Relaxed structures: Au2Al

Films of Au2Al with (100) faces were cut to different thicknesses. Each has the bulk's composition, and bare surfaces. The in-plane lattice was held at the bulk's, and all atoms relaxed.

The (100) surface of Au2Al (I4/mmm), 6.7 Å film, relaxed in r2SCAN:
12
Lattice="8.7915 0 0 0 3.3443 0 0 0 17.9958" pbc="T T F"
Au 1.394 1.672 6.55
Au 7.398 1.672 6.55
Al 4.396 1.672 6.741
Al 0 0 8.019
Au 3.004 0 8.163
Au 5.787 0 8.163
Au 1.391 1.672 9.833
Au 7.4 1.672 9.833
Al 4.396 1.672 9.977
Al 0 0 11.255
Au 3.002 0 11.446
Au 5.789 0 11.446

The (100) surface of Au2Al (I4/mmm), 6.7 Å film, relaxed in PBEsol:
12
Lattice="8.7305 0 0 0 3.3306 0 0 0 17.9958" pbc="T T F"
Au 1.392 1.665 6.558
Au 7.339 1.665 6.558
Al 4.365 1.665 6.719
Al 0 0 8.032
Au 2.982 0 8.173
Au 5.748 0 8.173
Au 1.383 1.665 9.823
Au 7.348 1.665 9.823
Al 4.365 1.665 9.963
Al 0 0 11.277
Au 2.974 0 11.438
Au 5.757 0 11.438

The (100) surface of Au2Al (I4/mmm), 6.7 Å film, relaxed in r2SCAN+SOC:
12
Lattice="8.7354 0 0 0 3.3424 0 0 0 17.9958" pbc="T T F"
Au 1.387 1.671 6.553
Au 7.348 1.671 6.553
Al 4.368 1.671 6.745
Al 0 0 8.024
Au 2.983 0 8.162
Au 5.752 0 8.162
Au 1.385 1.671 9.834
Au 7.351 1.671 9.834
Al 4.368 1.671 9.972
Al 0 0 11.251
Au 2.981 0 11.443
Au 5.755 0 11.443

The (100) surface of Au2Al (I4/mmm), 8.3 Å film, relaxed in r2SCAN:
15
Lattice="8.7915 0 0 0 3.3443 0 0 0 19.661" pbc="T T F"
Au 1.384 1.672 6.555
Au 7.407 1.672 6.555
Al 4.396 1.672 6.706
Al 0 0 8.048
Au 3.002 0 8.169
Au 5.79 0 8.169
Au 1.352 1.672 9.831
Al 4.396 1.672 9.831
Au 7.439 1.672 9.831
Au 3.002 0 11.492
Au 5.79 0 11.492
Al 0 0 11.613
Al 4.396 1.672 12.955
Au 1.384 1.672 13.106
Au 7.407 1.672 13.106

The (100) surface of Au2Al (I4/mmm), 8.3 Å film, relaxed in PBEsol:
15
Lattice="8.7305 0 0 0 3.3306 0 0 0 19.661" pbc="T T F"
Au 1.38 1.665 6.576
Au 7.35 1.665 6.576
Al 4.365 1.665 6.695
Al 0 0 8.074
Au 2.98 0 8.179
Au 5.751 0 8.179
Au 1.351 1.665 9.831
Al 4.365 1.665 9.831
Au 7.38 1.665 9.831
Au 2.98 0 11.482
Au 5.751 0 11.482
Al 0 0 11.587
Al 4.365 1.665 12.966
Au 1.38 1.665 13.085
Au 7.35 1.665 13.085

The (100) surface of Au2Al (I4/mmm), 8.3 Å film, relaxed in r2SCAN+SOC:
15
Lattice="8.7354 0 0 0 3.3424 0 0 0 19.661" pbc="T T F"
Au 1.377 1.671 6.559
Au 7.358 1.671 6.559
Al 4.368 1.671 6.718
Al 0 0 8.055
Au 2.98 0 8.166
Au 5.755 0 8.166
Au 1.348 1.671 9.831
Al 4.368 1.671 9.831
Au 7.387 1.671 9.831
Au 2.98 0 11.495
Au 5.755 0 11.495
Al 0 0 11.606
Al 4.368 1.671 12.943
Au 1.377 1.671 13.102
Au 7.358 1.671 13.102

The (100) surface of Au2Al (I4/mmm), 10.0 Å film, relaxed in r2SCAN:
18
Lattice="8.7915 0 0 0 3.3443 0 0 0 21.3263" pbc="T T F"
Au 1.386 1.672 6.535
Au 7.406 1.672 6.535
Al 4.396 1.672 6.682
Al 0 0 8.036
Au 3.007 0 8.151
Au 5.784 0 8.151
Au 1.369 1.672 9.821
Au 7.423 1.672 9.821
Al 4.396 1.672 9.851
Al 0 0 11.475
Au 3.027 0 11.505
Au 5.765 0 11.505
Au 1.388 1.672 13.175
Au 7.403 1.672 13.175
Al 4.396 1.672 13.291
Al 0 0 14.644
Au 3.01 0 14.792
Au 5.782 0 14.792

The (100) surface of Au2Al (I4/mmm), 10.0 Å film, relaxed in PBEsol:
18
Lattice="8.7305 0 0 0 3.3306 0 0 0 21.3263" pbc="T T F"
Au 1.382 1.665 6.558
Au 7.348 1.665 6.558
Al 4.365 1.665 6.675
Al 0 0 8.062
Au 2.984 0 8.164
Au 5.746 0 8.164
Au 1.367 1.665 9.824
Au 7.364 1.665 9.824
Al 4.365 1.665 9.854
Al 0 0 11.472
Au 2.999 0 11.503
Au 5.732 0 11.503
Au 1.381 1.665 13.162
Au 7.35 1.665 13.162
Al 4.365 1.665 13.264
Al 0 0 14.651
Au 2.983 0 14.769
Au 5.748 0 14.769

The (100) surface of Au2Al (I4/mmm), 10.0 Å film, relaxed in r2SCAN+SOC:
18
Lattice="8.7354 0 0 0 3.3424 0 0 0 21.3263" pbc="T T F"
Au 1.377 1.671 6.541
Au 7.358 1.671 6.541
Al 4.368 1.671 6.696
Al 0 0 8.043
Au 2.984 0 8.148
Au 5.752 0 8.148
Au 1.364 1.671 9.822
Au 7.371 1.671 9.822
Al 4.368 1.671 9.854
Al 0 0 11.472
Au 3.003 0 11.504
Au 5.732 0 11.504
Au 1.384 1.671 13.179
Au 7.351 1.671 13.179
Al 4.368 1.671 13.283
Al 0 0 14.63
Au 2.99 0 14.786
Au 5.745 0 14.786

The (100) surface of Au2Al (I4/mmm), 11.7 Å film, relaxed in r2SCAN:
21
Lattice="8.7915 0 0 0 3.3443 0 0 0 22.9916" pbc="T T F"
Au 1.392 1.672 6.537
Au 7.399 1.672 6.537
Al 4.396 1.672 6.667
Al 0 0 8.039
Au 3.01 0 8.151
Au 5.782 0 8.151
Au 1.367 1.672 9.825
Al 4.396 1.672 9.839
Au 7.424 1.672 9.825
Al 0 0 11.496
Au 3.019 0 11.496
Au 5.772 0 11.496
Au 1.367 1.672 13.166
Al 4.396 1.672 13.153
Au 7.424 1.672 13.166
Au 3.01 0 14.841
Au 5.782 0 14.841
Al 0 0 14.952
Al 4.396 1.672 16.324
Au 1.392 1.672 16.455
Au 7.399 1.672 16.455

The (100) surface of Au2Al (I4/mmm), 11.7 Å film, relaxed in PBEsol:
21
Lattice="8.7305 0 0 0 3.3306 0 0 0 22.9916" pbc="T T F"
Au 1.388 1.665 6.559
Au 7.342 1.665 6.559
Al 4.365 1.665 6.669
Al 0 0 8.067
Au 2.986 0 8.167
Au 5.745 0 8.167
Au 1.365 1.665 9.83
Al 4.365 1.665 9.846
Au 7.366 1.665 9.83
Al 0 0 11.496
Au 2.991 0 11.496
Au 5.739 0 11.496
Al 4.365 1.665 13.146
Au 1.365 1.665 13.162
Au 7.366 1.665 13.162
Au 2.986 0 14.824
Au 5.745 0 14.824
Al 0 0 14.924
Al 4.365 1.665 16.323
Au 1.388 1.665 16.432
Au 7.342 1.665 16.432

The (100) surface of Au2Al (I4/mmm), 11.7 Å film, relaxed in r2SCAN+SOC:
21
Lattice="8.7354 0 0 0 3.3424 0 0 0 22.9916" pbc="T T F"
Au 1.382 1.671 6.539
Au 7.353 1.671 6.539
Al 4.368 1.671 6.677
Al 0 0 8.049
Au 2.987 0 8.146
Au 5.748 0 8.146
Au 1.363 1.671 9.824
Al 4.368 1.671 9.842
Au 7.372 1.671 9.824
Al 0 0 11.496
Au 2.997 0 11.496
Au 5.739 0 11.496
Al 4.368 1.671 13.15
Au 1.363 1.671 13.168
Au 7.372 1.671 13.168
Au 2.987 0 14.846
Au 5.748 0 14.846
Al 0 0 14.943
Al 4.368 1.671 16.315
Au 1.382 1.671 16.453
Au 7.353 1.671 16.453
